Relaxed structures: GaAl7N6P2

One point defect at a time was put into GaAl7N6P2: N vacancy (site 5 of 6); Al interstitial. The perfect cell has 32 atoms. Its lattice was held, and the atoms relaxed.

GaAl7N6P2 (P1), relaxed in PBE (VASP):
32
Lattice="1.5021 -3.3223 -5.5297 1.5021 3.3223 -5.5297 9.6318 -1.6611 5.5521" pbc="T T T"
Al 4.981 0 -8.5
N 3.798 0 -6.928
Ga 7.514 0 -6.09
Al 3.979 -1.661 -5.896
Al 3.979 1.661 -5.896
P 6.238 -1.662 -5.315
Al 1.312 -1.661 -4.544
Al 9.768 -1.661 -4.487
Al 1.312 1.661 -4.544
N 3.162 -1.661 -4.056
N 3.162 1.661 -4.056
N 11.599 -1.661 -3.845
Al 6.076 -1.661 -3.063
Al 6.076 1.661 -3.063
Al 3.479 0 -2.971
P 8.389 -1.661 -2.674
N 5.361 -3.322 -2.503
N 5.361 0 -2.503
Al 11.601 -1.661 -1.861
N 2.296 0 -1.399
Al 9.081 -3.322 -1.349
Al 9.081 0 -1.349
N 10.946 -3.322 -0.98
N 10.946 0 -0.98
Ga 6.012 0 -0.561
N 7.939 -3.322 0.13
N 7.939 0 0.13
P 4.736 -1.662 0.215
Al 8.266 -1.661 1.043
N 10.097 -1.661 1.684
P 6.887 -1.661 2.856
Al 10.099 -1.661 3.668

A neutral N vacancy (site 5 of 6) in GaAl7N6P2 (P1), 32-atom cell, spin-polarized, relaxed in PBE (VASP):
31
Lattice="1.5021 -3.3223 -5.5297 1.5021 3.3223 -5.5297 9.6318 -1.6611 5.5521" pbc="T T T"
Al 4.961 -0.004 -8.491
N 3.806 -0.002 -6.894
Ga 7.484 0.007 -6.089
Al 3.995 -1.672 -5.885
Al 3.959 1.67 -5.875
P 6.285 -1.769 -5.371
Al 1.331 -1.667 -4.532
Al 9.827 -1.61 -4.46
Al 1.273 1.668 -4.528
N 3.168 -1.676 -4.063
N 3.131 1.675 -4.05
N 11.626 -1.628 -3.786
Al 6.049 -1.675 -3.121
Al 6.057 1.673 -3.114
Al 3.445 0.003 -2.999
P 8.369 -1.617 -2.66
N 5.315 0 -2.66
N 5.348 -3.323 -2.504
Al 11.6 -1.647 -1.815
Al 9.063 -3.319 -1.361
N 2.29 0.001 -1.39
Al 8.985 0.001 -1.112
N 10.922 -3.322 -0.969
N 10.934 0 -0.954
Ga 6.21 -0.013 -0.789
N 7.922 -3.32 0.116
P 4.753 -1.556 0.162
Al 8.328 -1.709 1.067
N 10.13 -1.692 1.734
P 6.875 -1.702 2.87
Al 10.091 -1.675 3.705

A neutral Al interstitial in GaAl7N6P2 (P1), 32-atom cell, relaxed in PBE (VASP):
33
Lattice="1.5021 -3.3223 -5.5297 1.5021 3.3223 -5.5297 9.6318 -1.6611 5.5521" pbc="T T T"
Al 4.871 0.026 -8.656
N 3.786 -0.007 -7.035
Ga 7.609 0.228 -6.259
Al 4.086 -1.488 -5.9
Al 3.638 1.588 -5.937
P 6.459 -1.626 -5.363
P 5.841 1.328 -5.234
Al 1.274 -1.67 -4.66
Al 9.914 -1.605 -4.444
N 3.122 -1.64 -4.234
N 2.934 1.725 -4.15
N 11.695 -1.576 -3.825
Al 3.26 0.05 -3.324
Al 5.997 -1.627 -3.107
Al 5.907 1.66 -3.018
N 5.223 -3.279 -2.674
P 8.397 -1.604 -2.727
N 5.049 -0.028 -2.638
Al 11.63 -1.683 -1.955
Al 0.599 0.068 -1.901
Al 9.088 -3.308 -1.428
Al 9.275 0.049 -1.45
N 2.434 0.061 -1.411
N 10.961 -3.32 -1.104
N 11.147 0.044 -1.073
Al 4.3 -0.139 -0.936
Ga 6.717 -0.428 -0.438
N 8.239 -3.315 0.193
N 8.648 -0.009 0.315
Al 10.706 0.045 0.943
Al 8.467 -1.739 1.154
N 10.264 -1.708 1.763
P 6.798 -1.651 2.793
